Crystal record: MgCd3Pd6Si2 (R3m)

MgCd3Pd6Si2 was built from Mg2Pd3Si (R-3m) by replacing 75% of the Mg by Cd in an ordered pattern.

The geometry is from r2SCAN (our DFT code, 500 eV cutoff) under symmetry constraints. Values from PBEsol (our DFT code) and the machine-learned potential PET-MAD-S 1.6 follow a separate relaxation.

Computing times, on virtual CPUs of a shared AMD EPYC server
Method | k-points | One run
r2SCAN (our DFT code) | 7×7×7 | 2.6 min on 1 CPU
PBEsol (our DFT code) | 7×7×7 | 88 s on 1 CPU
r2SCAN+rVV10 (VASP) | 7×7×7 | not given
PET-MAD-S 1.6 | n/a | under 1 s on 1 CPU
One run is the wall time to compute the 12-atom cell from scratch, at fixed geometry with those k-points, plus any analysis of its bands, orbitals and charges, which differs between methods.

The density of states is a broadened average over interpolated bands, and can be 20% or more from the value at the Fermi level itself.

The crystal is trigonal (R3m). Its primitive cell in extended XYZ format, in Å:
12
Lattice="-5.4923 0 0 2.7461 -4.7564 0 -2.7461 -1.5855 7.4938" pbc="T T T"
Cd -2.746 -4.756 4.221
Cd -2.746 -1.585 0.503
Cd -2.746 -4.756 7.007
Mg -2.746 -1.585 3.315
Si -2.746 -1.585 7.489
Si 0 -3.171 3.737
Pd 0 -1.583 1.87
Pd 0 -4.759 5.609
Pd -1.375 -3.965 1.87
Pd -4.117 -2.377 5.609
Pd 1.375 -3.965 1.87
Pd -1.375 -2.377 5.609

Formation energy (eV/atom): r2SCAN gives −0.533, PBEsol gives −0.551, PET-MAD-S 1.6 gives −0.536
Volume per atom (Å³): r2SCAN gives 16.31, PBEsol gives 15.99, PET-MAD-S 1.6 gives 16.39
Bulk modulus (GPa): PBEsol gives 145, PET-MAD-S 1.6 gives 125
Density of states within 0.4 eV of E_F (states/eV per atom): r2SCAN gives 0.26, PBEsol gives 0.28
Shear modulus (GPa): PBEsol gives 57, PET-MAD-S 1.6 gives 49
Debye temperature from elasticity (K): PBEsol gives 331, PET-MAD-S 1.6 gives 308

It has no band gap in r2SCAN, and the states at the Fermi level are mainly Pd d and Si p.

At 0 K, r2SCAN finds it unstable, with imaginary vibration at the zone centre (down to 47i cm⁻¹).